TaVP2 (P-6m2)

This crystal was modelled from TaNbP2 (P-6m2; itself made from TaP by substitution) by replacing Nb by V.

We optimised the atoms and lattice with plane-wave PBEsol in VASP, keeping the symmetry. For comparison we relaxed it with the machine-learned potential PET-OMat-S.

Computing times, on virtual CPUs of a shared server
Method | k-points | One run
PBEsol (VASP) | 12×12×5 | not given
rSCAN (GPAW) | 12×12×5 | 2.5 min on 2 CPUs
PET-OMat-S | n/a | under 1 s on 1 CPU
One run is the wall time to compute the 4-atom cell from scratch, at fixed geometry with those k-points, plus any analysis of its bands, orbitals and charges, which differs between methods.

The formation energy's elemental references include orthorhombic P. The plasma energy is the unscreened one, from the bands' slopes on the Fermi surface, which was sampled on a fine grid of its own, and not on the k-mesh. It is not the plasmon's energy, which is shifted by transitions between bands. Among metals that have been measured, Drude fits to optical data mostly come within 10% of such values for simple and noble metals. They are up to about 40% lower for transition metals and their compounds, and lower still for strongly correlated ones. The mean over directions is a root mean square. Spin-orbit coupling can matter with Ta: in tests on metals with 5d elements, it lowered the plasma energy by 5% typically and 17% at most. The product ρλ of resistivity and mean free path follows from the Fermi surface alone, which was sampled on a fine grid of its own, and not on the k-mesh. It assumes one mean free path λ for all electrons, and gives neither ρ nor λ by itself. The smaller it is, the less resistivity a thin film's or wire's surfaces add. As a guide to real films it is rough: among metals that have been measured, fits to resistivity against thickness match it for some, and are larger for most, at times tenfold. The mean over directions is a harmonic one. Spin-orbit coupling can matter with Ta: in tests on W and Pt, it raised ρλ by 10 to 25%.

Property | Method and value
Formation energy (eV/atom) | PBEsol gives −0.943, PET-OMat-S gives −0.836
Volume per atom (Å³) | PBEsol gives 14.26, PET-OMat-S gives 14.70
Drude plasma energy (mean over directions), in eV | PBEsol gives 2.07
Resistivity times mean free path, ρλ (mean over directions), in 10⁻¹⁶ Ω m² | PBEsol gives 41.7

It has no band gap in PBEsol, and the states at the Fermi level are mainly V d and Ta d.

At 0 K, PBEsol finds no imaginary vibration at the zone centre.

The crystal is hexagonal (P-6m2). Its primitive cell in extended XYZ format, in Å:
4
Lattice="3.1993 0 0 -1.5997 2.7707 0 0 0 6.4361" pbc="T T T"
P 0 0 1.502
P 0 0 4.934
V 1.6 0.924 0
Ta 1.6 0.924 3.218